Relaxed structures: K5AuI4

In K5AuI4, a fraction x of the I atoms was replaced by Br. Every composition used one cell of 10 atoms with 4 of these sites, and the atoms and the lattice relaxed.

K5AuI4 (C2/m), relaxed in r2SCAN+rVV10:
{"group": "C2/m", "cell": {"a": 16.237, "b": 4.901, "c": 11.987, "beta": 119.43}, "sites": [["Au", "2c", 0, 0, 0.5], ["I", "4i", 0.1022, 0.5, 0.9001], ["I", "4i", 0.198, 0, 0.3041], ["K", "2a", 0, 0, 0], ["K", "4i", 0.0942, 0.5, 0.4044], ["K", "4i", 0.1975, 0, 0.7917]]}

K5AuI3Br (Cm), relaxed in PBEsol:
{"group": "Cm", "cell": {"a": 16.064, "b": 4.838, "c": 11.85, "beta": 119.53}, "sites": [["Au", "2a", 0.4979, 0.5, 0.5053], ["Br", "2a", 0.3013, 0.5, 0.6968], ["I", "2a", 0.1045, 0.5, 0.8947], ["I", "2a", 0.1953, 0, 0.3022], ["I", "2a", 0.4013, 0, 0.1009], ["K", "2a", 0.0985, 0.5, 0.415], ["K", "2a", 0.2052, 0, 0.787], ["K", "2a", 0.3028, 0.5, 0.2077], ["K", "2a", 0.397, 0, 0.6017], ["K", "2a", 0.4962, 0.5, 0.9886]]}

K5AuI2Br2 (Cm), relaxed in PBEsol:
{"group": "Cm", "cell": {"a": 15.901, "b": 4.757, "c": 11.689, "beta": 119.49}, "sites": [["Au", "2a", 0.0001, 0, 0.4942], ["Br", "2a", 0.0991, 0.5, 0.9005], ["Br", "2a", 0.201, 0, 0.3027], ["I", "2a", 0.3018, 0.5, 0.7025], ["I", "2a", 0.3981, 0, 0.1006], ["K", "2a", 0.0106, 0, 0.0044], ["K", "2a", 0.1034, 0.5, 0.3981], ["K", "2a", 0.1892, 0, 0.7986], ["K", "2a", 0.2918, 0.5, 0.2033], ["K", "2a", 0.405, 0, 0.595]]}

K5AuI2Br2 (Cm), relaxed in r2SCAN+rVV10:
{"group": "Cm", "cell": {"a": 15.846, "b": 4.753, "c": 11.665, "beta": 119.46}, "sites": [["Au", "2a", 0.0001, 0, 0.5069], ["Br", "2a", 0.2991, 0.5, 0.6959], ["Br", "2a", 0.4008, 0, 0.0995], ["I", "2a", 0.1025, 0.5, 0.8998], ["I", "2a", 0.1975, 0, 0.2974], ["K", "2a", 0.0941, 0.5, 0.4053], ["K", "2a", 0.2085, 0, 0.7961], ["K", "2a", 0.3115, 0.5, 0.2027], ["K", "2a", 0.397, 0, 0.6015], ["K", "2a", 0.4888, 0.5, 0.9948]]}

K5AuIBr3 (Cm), relaxed in PBEsol:
{"group": "Cm", "cell": {"a": 15.685, "b": 4.696, "c": 11.525, "beta": 119.55}, "sites": [["Au", "2a", 0.4971, 0.5, 0.4977], ["Br", "2a", 0.101, 0.5, 0.8951], ["Br", "2a", 0.1988, 0, 0.3036], ["Br", "2a", 0.3022, 0.5, 0.7017], ["I", "2a", 0.4011, 0, 0.1023], ["K", "2a", 0.0067, 0, 0.9937], ["K", "2a", 0.1069, 0.5, 0.4091], ["K", "2a", 0.1971, 0, 0.7923], ["K", "2a", 0.2907, 0.5, 0.2027], ["K", "2a", 0.3984, 0, 0.6018]]}
